Crystal record: In2YAlN4 (I-42m)

This crystal was built from In2GaAlN4 (I-4; itself made from InAlN2 by substitution) by rearranging the Ga and In atoms into a pattern of space group I-42m, then replacing Ga by Y.

How was it computed?
Quantum ESPRESSO relaxed the cell in PBE, with GBRV 1.5 ultrasoft PBE pseudopotentials, cutoffs of 50 Ry for the orbitals and 400 Ry for the density, and Gaussian smearing of 0.02 eV. That geometry also served for the hybrid HSE06@PBE (GPAW) and mBJ (VASP). A copy was also relaxed with the machine-learned potential PET-MAD-S 1.6.

Computing times, on virtual CPUs of a shared server
Method | k-points | One run
PBE (Quantum ESPRESSO) | 7×7×7 | 2.3 min on 2 CPUs
mBJ (VASP) | 7×7×7 | not given
HSE06@PBE (GPAW) | 4×4×4 | not given
PET-MAD-S 1.6 | n/a | under 1 s on 1 CPU
One run is the wall time to compute the 8-atom cell from scratch, at fixed geometry with those k-points, plus any analysis of its bands, orbitals and charges, which differs between methods.

Where are the atoms?
The crystal is tetragonal (I-42m). Its primitive cell in POSCAR format:
In2YAlN4
1.0
-2.5136 2.5136 4.7308
2.5136 -2.5136 4.7308
2.5136 2.5136 -4.7308
N Al In Y
4 1 2 1
Direct
0.6622 0.1269 0.0563
0.1059 0.5706 0.9437
0.4294 0.3378 0.5
0.8731 0.8941 0.5
0.7677 0.2323 0.5
0.0177 0.9823 0
0.5177 0.4823 0
0.2677 0.7323 0.5

Y has 4 N at 2.26 Å; Al has 4 N at 1.92 Å; In has 4 N at 2.19 Å.

What does the calculation predict?
Property | Method and value
Band gap (eV) | PBE gives 1.10, HSE06@PBE gives 2.09, mBJ gives 2.17
Formation energy (eV/atom) | PBE gives −0.622, PET-MAD-S 1.6 gives −0.832
Volume per atom (Å³) | PBE gives 14.94, PET-MAD-S 1.6 gives 14.70
Bulk modulus (GPa) | PET-MAD-S 1.6 gives 141
Harmonic-mean electron mass (m_e) | PBE gives 0.191

In PBE the gap is indirect; the valence edge is mainly N p.

What is known of its stability?
At 0 K, PET-MAD-S 1.6 finds no imaginary vibration in a supercell of 64 atoms.